Computed properties of Ag8Zr (I4/mmm)

Ag8Zr was modelled from Pt8Ni (I4/mmm) by replacing Pt by Ag, then replacing Ni by Zr.

Method
We optimised the atoms and lattice with plane-wave PBEsol, keeping the symmetry. For comparison we relaxed it with the hybrid HSE06, the machine-learned potential SevenNet-l3i5 and r2SCAN.

Computing times, on virtual CPUs of a shared AMD EPYC server
Method | k-points | One run
PBEsol | 8×8×8 | 47 s on 1 CPU
r2SCAN | 8×8×8 | 42 s on 1 CPU
HSE12 | 8×8×8 | 50 s on 16 CPUs
HSE06 | 8×8×8 | 72 s on 16 CPUs
SevenNet-l3i5 | n/a | under 1 s on 1 CPU
One run is the wall time to compute the 9-atom cell from scratch, at fixed geometry with those k-points, plus any analysis of its bands, orbitals and charges, which differs between methods.

PBEsol: This metal's shear constants change too much with the k-mesh or smearing to give. HSE06 tends to make a metal's bands too wide and its moments too large, so a GGA is often nearer to measurement. The density of states is a broadened average over interpolated bands, and can be 20% or more from the value at the Fermi level itself.

Structure
The crystal is tetragonal, I4/mmm (No. 139), with a = 8.772 Å, c = 4.034 Å. Its sites are Zr 2a (0, 0, 0); Ag 8h (0.332, 0.332, 0), 8i (0, 0.334, 0).

Properties
Formation energy (eV/atom): PBEsol gives 0.035, HSE06 gives 0.082, SevenNet-l3i5 gives 0.018, r2SCAN gives 0.066
Volume per atom (Å³): PBEsol gives 17.24, HSE06 gives 18.24, SevenNet-l3i5 gives 18.65, r2SCAN gives 17.89
Bulk modulus (GPa): PBEsol gives 118, HSE06 gives 92, SevenNet-l3i5 gives 91, r2SCAN gives 104
Density of states at E_F (states/eV per atom): PBEsol gives 0.64, HSE06 gives 0.51, r2SCAN gives 0.61
Highest phonon at Γ (cm⁻¹): PBEsol gives 177, HSE06 gives 165, SevenNet-l3i5 gives 141, r2SCAN gives 170

It has no band gap in PBEsol. It has none in HSE12 or HSE06 either.

Stability
At 0 K, PBEsol finds no imaginary vibration at the zone centre. In PBEsol it is unstable against its elements.